Relaxed structures: Mg2CdZnO4

In Mg2CdZnO4, every Cd atom was replaced by Mn, Ge or Hg. Each began in the structure of Mg2CdZnO4, and the atoms and the lattice relaxed within its symmetry.

Mg2GeZnO4 (P4mm), unstable to distortion according to a learned potential, relaxed in PBEsol:
{"group": "P4mm", "cell": {"a": 2.977, "c": 10.108}, "sites": [["Ge", "1b", 0.5, 0.5, 0.7183], ["Mg", "1a", 0, 0, 0.4763], ["Mg", "1b", 0.5, 0.5, 0.2664], ["O", "1a", 0, 0, 0.27], ["O", "1a", 0, 0, 0.6729], ["O", "1b", 0.5, 0.5, 0.058], ["O", "1b", 0.5, 0.5, 0.4811], ["Zn", "1a", 0, 0, 0.0569]]}

Mg2HgZnO4 (P4mm), relaxed in PBEsol:
{"group": "P4mm", "cell": {"a": 2.984, "c": 10.11}, "sites": [["Hg", "1b", 0.5, 0.5, 0.7797], ["Mg", "1a", 0, 0, 0.4917], ["Mg", "1b", 0.5, 0.5, 0.265], ["O", "1a", 0, 0, 0.2424], ["O", "1a", 0, 0, 0.6945], ["O", "1b", 0.5, 0.5, 0.0192], ["O", "1b", 0.5, 0.5, 0.4616], ["Zn", "1a", 0, 0, 0.046]]}

Mg2HgZnO4 (P4mm), relaxed in r2SCAN:
{"group": "P4mm", "cell": {"a": 2.998, "c": 10.013}, "sites": [["Hg", "1b", 0.5, 0.5, 0.776], ["Mg", "1a", 0, 0, 0.4893], ["Mg", "1b", 0.5, 0.5, 0.2646], ["O", "1a", 0, 0, 0.2447], ["O", "1a", 0, 0, 0.6943], ["O", "1b", 0.5, 0.5, 0.0223], ["O", "1b", 0.5, 0.5, 0.4623], ["Zn", "1a", 0, 0, 0.0465]]}

Mg2GeZnO4 (P4mm), held on the lattice of Mg2CdZnO4, relaxed in PBEsol:
{"group": "P4mm", "cell": {"a": 3.101, "c": 8.776}, "sites": [["Ge", "1b", 0.5, 0.5, 0.74], ["Mg", "1a", 0, 0, 0.4888], ["Mg", "1b", 0.5, 0.5, 0.2557], ["O", "1a", 0, 0, 0.259], ["O", "1a", 0, 0, 0.717], ["O", "1b", 0.5, 0.5, 0.0276], ["O", "1b", 0.5, 0.5, 0.4902], ["Zn", "1a", 0, 0, 0.0216]]}
